Computed properties of PtCoCu2 (C2/m)

PtCoCu2 was built from PtNiCu2 (C2/m; itself made from PtCu by substitution) by replacing Ni by Co.

How was it computed?
The geometry is from PBEsol (GPAW, 650 eV cutoff) under symmetry constraints. Values from the machine-learned potential SevenNet-l3i5, r2SCAN (our DFT code) and LDA (our DFT code) follow a separate relaxation.

Computing times, on virtual CPUs of a shared Intel Xeon (Granite Rapids) server
Method | k-points | One run
PBEsol (GPAW) | 15×15×9 | not given
LDA (our DFT code) | 15×15×9 | 2.5 min on 2 CPUs
r2SCAN (our DFT code) | 15×15×9 | 91 s on 8 CPUs
SevenNet-l3i5 | n/a | under 1 s on 1 CPU
One run is the wall time to compute the 4-atom cell from scratch, at fixed geometry with those k-points, plus any analysis of its bands, orbitals and charges, which differs between methods.

In a related crystal, the mean Fermi velocity still moved on a denser k-mesh. The Fermi velocity is from interpolated bands, which at times puts it 10 to 20% too low. The density of states is a broadened average over interpolated bands, and can be 20% or more from the value at the Fermi level itself. The spins were started parallel, and another order may lie lower.

Where are the atoms?
The crystal is monoclinic (C2/m). Its primitive cell in fractional coordinates:
a, b, c = 4.482, 4.482, 4.435 Å; α, β, γ = 100.17°, 100.17°, 34.04°
Co 0 0 0.5
Cu 0.7466 0.7466 0.7399
Cu 0.2534 0.2534 0.2601
Pt 0.5 0.5 0

What is known of its stability?
At 0 K, local-orbital WC in the program SIESTA finds no imaginary vibration at the zone centre.

What does the calculation predict?
Property | PBEsol | SevenNet-l3i5 | r2SCAN | LDA
Formation energy (eV/atom) | 0.007 | −0.049 | −0.041 | 0.009
Spin moment per atom (μB) | 0.43 | n/a | 0.54 | 0.36
Volume per atom (Å³) | 12.25 | 12.69 | 12.56 | 11.78
Bulk modulus (GPa) | n/a | 214 | n/a | n/a
Density of states at E_F (states/eV per atom) | 1.03 | n/a | 0.52 | 1.05
Highest phonon at Γ (cm⁻¹) | n/a | 267 | n/a | n/a
Mean Fermi velocity (10⁵ m/s) | 2.8 | n/a | 4.8 | 2.8

It has no band gap in PBEsol, and the states at the Fermi level are mainly Co d.